Computed properties of TiTaCo2Si2 (Pmn21)

The starting structure is that of TiIrSi (Pnma), with Ir replaced by Co and half of the Ti replaced by Ta in one ordered arrangement.

Method
Structure relaxed by PBEsol in the program Quantum ESPRESSO. Relaxed separately: the machine-learned potential MACE-MPA-0.

Computing times, on virtual CPUs of a shared server
Method | k-points | One run
PBEsol (Quantum ESPRESSO) | 8×5×4 | 3.4 min on 8 CPUs
MACE-MPA-0 | n/a | under 1 s on 1 CPU
One run is the wall time to compute the 12-atom cell from scratch, at fixed geometry with those k-points, plus any analysis of its bands, orbitals and charges, which differs between methods.

The density of states is a broadened average over interpolated bands, and can be 20% or more from the value at the Fermi level itself. The properties listed below are for a state with no moment on Co.

Structure
data_TiTaCo2Si2
_symmetry_space_group_name_H-M 'Pmn21'
_symmetry_Int_Tables_number 31
_cell_length_a 3.637
_cell_length_b 6.107
_cell_length_c 6.891
_cell_angle_alpha 90
_cell_angle_beta 90
_cell_angle_gamma 90
loop_
_atom_site_label
_atom_site_fract_x
_atom_site_fract_y
_atom_site_fract_z
Si1 0 0.0203 0.8826
Si2 0 0.5282 0.6168
Ti1 0 0.2699 0.3168
Co1 0 0.3922 0.937
Co2 0 0.895 0.5629
Ta1 0 0.7665 0.1838

Properties
Method | Formation energy (eV/atom) | Volume per atom (Å³) | Bulk modulus (GPa) | Density of states within 0.4 eV of E_F (states/eV per atom)
PBEsol | −0.824 | 12.76 | n/a | 0.63
MACE-MPA-0 | −0.794 | 13.22 | 222 | n/a

It has no band gap in PBEsol, and the states at the Fermi level are mainly Co d and Ti d.

Stability
At 0 K, MACE-MPA-0 finds no imaginary vibration in a supercell of 24 atoms.